Relaxed structures: RbNa2As

In RbNa2As, every Na atom was replaced by Li or Cs. Each began in the structure of RbNa2As, and the atoms and the lattice relaxed within its symmetry.

RbNa2As (Fm-3m), relaxed in AM05 (VASP):
{"group": "Fm-3m", "cell": {"a": 7.539}, "sites": [["As", "4b", 0, 0, 0.5], ["Na", "8c", 0.25, 0.25, 0.25], ["Rb", "4a", 0, 0, 0]]}

RbNa2As (Fm-3m), relaxed in vdW-DF3-opt1 (Quantum ESPRESSO):
{"group": "Fm-3m", "cell": {"a": 7.45}, "sites": [["As", "4b", 0, 0, 0.5], ["Na", "8c", 0.25, 0.25, 0.25], ["Rb", "4a", 0, 0, 0]]}

RbNa2As (Fm-3m), relaxed in r2SCANh (VASP):
{"group": "Fm-3m", "cell": {"a": 7.469}, "sites": [["As", "4b", 0, 0, 0.5], ["Na", "8c", 0.25, 0.25, 0.25], ["Rb", "4a", 0, 0, 0]]}

RbLi2As (Fm-3m), unstable to distortion according to a learned potential, relaxed in AM05 (VASP):
{"group": "Fm-3m", "cell": {"a": 7.004}, "sites": [["As", "4b", 0, 0, 0.5], ["Li", "8c", 0.25, 0.25, 0.25], ["Rb", "4a", 0, 0, 0]]}

RbLi2As (Fm-3m), unstable to distortion according to a learned potential, relaxed in vdW-DF3-opt1 (Quantum ESPRESSO):
{"group": "Fm-3m", "cell": {"a": 6.968}, "sites": [["As", "4b", 0, 0, 0.5], ["Li", "8c", 0.25, 0.25, 0.25], ["Rb", "4a", 0, 0, 0]]}

RbLi2As (Fm-3m), unstable to distortion according to a learned potential, relaxed in r2SCANh (VASP):
{"group": "Fm-3m", "cell": {"a": 7.018}, "sites": [["As", "4b", 0, 0, 0.5], ["Li", "8c", 0.25, 0.25, 0.25], ["Rb", "4a", 0, 0, 0]]}

RbCs2As (Fm-3m), unstable to distortion according to a learned potential, relaxed in AM05 (VASP):
{"group": "Fm-3m", "cell": {"a": 8.778}, "sites": [["As", "4b", 0, 0, 0.5], ["Cs", "8c", 0.25, 0.25, 0.25], ["Rb", "4a", 0, 0, 0]]}

RbCs2As (Fm-3m), unstable to distortion according to a learned potential, relaxed in vdW-DF3-opt1 (Quantum ESPRESSO):
{"group": "Fm-3m", "cell": {"a": 8.571}, "sites": [["As", "4b", 0, 0, 0.5], ["Cs", "8c", 0.25, 0.25, 0.25], ["Rb", "4a", 0, 0, 0]]}

RbCs2As (Fm-3m), unstable to distortion according to a learned potential, relaxed in r2SCANh (VASP):
{"group": "Fm-3m", "cell": {"a": 8.761}, "sites": [["As", "4b", 0, 0, 0.5], ["Cs", "8c", 0.25, 0.25, 0.25], ["Rb", "4a", 0, 0, 0]]}
